Computed properties of TiNbSi (P4/nmm)

This crystal was modelled from TiVSi (P4/nmm) by replacing V by Nb.

Our DFT code relaxed the cell in r2SCAN, with our DFT code's soft PAW datasets, plane waves to 500 eV, Gaussian smearing of 0.1 eV. That geometry also served for RPA@r2SCAN (VASP). A copy was also relaxed with the hybrid HSE06 (our DFT code) and PBEsol (our DFT code).

Computing times, on virtual CPUs of a shared AMD EPYC server
Method | k-points | One run
r2SCAN (our DFT code) | 11×11×6 | 41 s on 1 CPU
PBEsol (our DFT code) | 11×11×6 | 30 s on 1 CPU
MVS (VASP) | 11×11×6 | not given
MS2 (GPAW) | 11×11×6 | not given
HSE06 (our DFT code) | 9×9×5 | 52 s on 4 CPUs
HISS (our DFT code) | 9×9×5 | 47 s on 4 CPUs
RPA@r2SCAN (VASP) | n/a | not given
One run is the wall time to compute the 6-atom cell from scratch, at fixed geometry with those k-points, plus any analysis of its bands, orbitals and charges, which differs between methods. The RPA's time for a cell covers about twenty starts of its program, on the primitive cell and several k-meshes, which count as one run.

The RPA's numerical error is about 5 meV per atom in a crystal with a clear gap and 15 in one without, or at times three times that, so it doesn't resolve smaller differences. HSE06 tends to make a metal's bands too wide and its moments too large, so a GGA is often nearer to measurement. The density of states is a broadened average over interpolated bands, and can be 20% or more from the value at the Fermi level itself.

The crystal is tetragonal, P4/nmm (No. 129, origin choice 1), with a = 3.720 Å, c = 7.149 Å. Its sites are Si 2c (0, 1/2, 0.277); Ti 2c (1/2, 0, 0.362); Nb 2a (0, 0, 0).

At 0 K, r2SCAN finds no imaginary vibration at the zone centre, though PBEsol finds it unstable against strain.

Formation energy (eV/atom): r2SCAN gives −0.594, HSE06 gives −0.637, PBEsol gives −0.601, RPA@r2SCAN gives −0.535
Volume per atom (Å³): r2SCAN gives 16.49, HSE06 gives 16.31, PBEsol gives 16.12
Density of states at E_F (states/eV per atom): r2SCAN gives 0.52, HSE06 gives 0.40, PBEsol gives 0.59
Highest phonon at Γ (cm⁻¹): r2SCAN gives 386, HSE06 gives 397, PBEsol gives 389

It has no band gap in r2SCAN, and the states at the Fermi level are mainly Ti d and Nb d. It has none in HSE06 or HISS either.